Relaxed structures: WMoCrC3

In WMoCrC3, every Cr atom was replaced by Ti, V or Ta. Each began in the structure of WMoCrC3, and the atoms and the lattice relaxed within its symmetry.

WMoCrC3 (P-6), relaxed in vdW-DF3-opt2 (Quantum ESPRESSO):
{"group": "P-6", "cell": {"a": 4.923, "c": 2.773}, "sites": [["C", "3k", 0.0006, 0.3207, 0.5], ["Cr", "1a", 0, 0, 0], ["Mo", "1e", "2/3", "1/3", 0], ["W", "1c", "1/3", "2/3", 0]]}

WMoCrC3 (P-6), relaxed in HISS (our DFT code):
{"group": "P-6", "cell": {"a": 4.867, "c": 2.74}, "sites": [["C", "3k", 0.0006, 0.3196, 0.5], ["Cr", "1a", 0, 0, 0], ["Mo", "1e", "2/3", "1/3", 0], ["W", "1c", "1/3", "2/3", 0]]}

WMoTiC3 (P-6), relaxed in PBEsol (our DFT code):
{"group": "P-6", "cell": {"a": 5.054, "c": 2.79}, "sites": [["C", "3k", 0.0011, 0.3416, 0.5], ["Mo", "1e", "2/3", "1/3", 0], ["Ti", "1a", 0, 0, 0], ["W", "1c", "1/3", "2/3", 0]]}

WMoTiC3 (P-6), relaxed in vdW-DF3-opt2 (Quantum ESPRESSO):
{"group": "P-6", "cell": {"a": 5.078, "c": 2.804}, "sites": [["C", "3k", 0.0009, 0.3409, 0.5], ["Mo", "1e", "2/3", "1/3", 0], ["Ti", "1a", 0, 0, 0], ["W", "1c", "1/3", "2/3", 0]]}

WMoTiC3 (P-6), relaxed in HSE06 (our DFT code):
{"group": "P-6", "cell": {"a": 5.064, "c": 2.783}, "sites": [["C", "3k", 0.0008, 0.3418, 0.5], ["Mo", "1e", "2/3", "1/3", 0], ["Ti", "1a", 0, 0, 0], ["W", "1c", "1/3", "2/3", 0]]}

WMoVC3 (P-6), relaxed in PBEsol (our DFT code):
{"group": "P-6", "cell": {"a": 4.953, "c": 2.775}, "sites": [["C", "3k", 0.0011, 0.3272, 0.5], ["Mo", "1e", "2/3", "1/3", 0], ["V", "1a", 0, 0, 0], ["W", "1c", "1/3", "2/3", 0]]}

WMoVC3 (P-6), relaxed in vdW-DF3-opt2 (Quantum ESPRESSO):
{"group": "P-6", "cell": {"a": 4.977, "c": 2.789}, "sites": [["C", "3k", 0.0009, 0.327, 0.5], ["Mo", "1e", "2/3", "1/3", 0], ["V", "1a", 0, 0, 0], ["W", "1c", "1/3", "2/3", 0]]}

WMoVC3 (P-6), relaxed in HSE06 (our DFT code):
{"group": "P-6", "cell": {"a": 4.956, "c": 2.764}, "sites": [["C", "3k", 0.0009, 0.3267, 0.5], ["Mo", "1e", "2/3", "1/3", 0], ["V", "1a", 0, 0, 0], ["W", "1c", "1/3", "2/3", 0]]}

WMoTaC3 (P-6), relaxed in PBEsol (our DFT code):
{"group": "P-6", "cell": {"a": 5.083, "c": 2.832}, "sites": [["C", "3k", 0.0017, 0.3414, 0.5], ["Mo", "1e", "2/3", "1/3", 0], ["Ta", "1a", 0, 0, 0], ["W", "1c", "1/3", "2/3", 0]]}

WMoTaC3 (P-6), relaxed in vdW-DF3-opt2 (Quantum ESPRESSO):
{"group": "P-6", "cell": {"a": 5.106, "c": 2.847}, "sites": [["C", "3k", 0.0015, 0.3409, 0.5], ["Mo", "1e", "2/3", "1/3", 0], ["Ta", "1a", 0, 0, 0], ["W", "1c", "1/3", "2/3", 0]]}

WMoTaC3 (P-6), relaxed in HISS (our DFT code):
{"group": "P-6", "cell": {"a": 5.077, "c": 2.814}, "sites": [["C", "3k", 0.0017, 0.3418, 0.5], ["Mo", "1e", "2/3", "1/3", 0], ["Ta", "1a", 0, 0, 0], ["W", "1c", "1/3", "2/3", 0]]}

WMoTaC3 (P-6), relaxed in HSE06 (our DFT code):
{"group": "P-6", "cell": {"a": 5.093, "c": 2.825}, "sites": [["C", "3k", 0.0016, 0.3417, 0.5], ["Mo", "1e", "2/3", "1/3", 0], ["Ta", "1a", 0, 0, 0], ["W", "1c", "1/3", "2/3", 0]]}

WMoTaC3 (P-6), held on the lattice of WMoCrC3, relaxed in r2SCAN (our DFT code):
{"group": "P-6", "cell": {"a": 4.93, "c": 2.767}, "sites": [["C", "3k", 0.0012, 0.3407, 0.5], ["Mo", "1e", "2/3", "1/3", 0], ["Ta", "1a", 0, 0, 0], ["W", "1c", "1/3", "2/3", 0]]}

WMoTaC3 (P-6), held on the lattice of WMoCrC3, relaxed in PBEsol (our DFT code):
{"group": "P-6", "cell": {"a": 4.899, "c": 2.758}, "sites": [["C", "3k", 0.0004, 0.3407, 0.5], ["Mo", "1e", "2/3", "1/3", 0], ["Ta", "1a", 0, 0, 0], ["W", "1c", "1/3", "2/3", 0]]}

WMoTaC3 (P-6), held on the lattice of WMoCrC3, relaxed in vdW-DF3-opt2 (Quantum ESPRESSO):
{"group": "P-6", "cell": {"a": 4.923, "c": 2.773}, "sites": [["C", "3k", 0.0001, 0.3403, 0.5], ["Mo", "1e", "2/3", "1/3", 0], ["Ta", "1a", 0, 0, 0], ["W", "1c", "1/3", "2/3", 0]]}

WMoTaC3 (P-6), held on the lattice of WMoCrC3, relaxed in HSE06 (our DFT code):
{"group": "P-6", "cell": {"a": 4.89, "c": 2.753}, "sites": [["C", "3k", 0.0002, 0.3411, 0.5], ["Mo", "1e", "2/3", "1/3", 0], ["Ta", "1a", 0, 0, 0], ["W", "1c", "1/3", "2/3", 0]]}
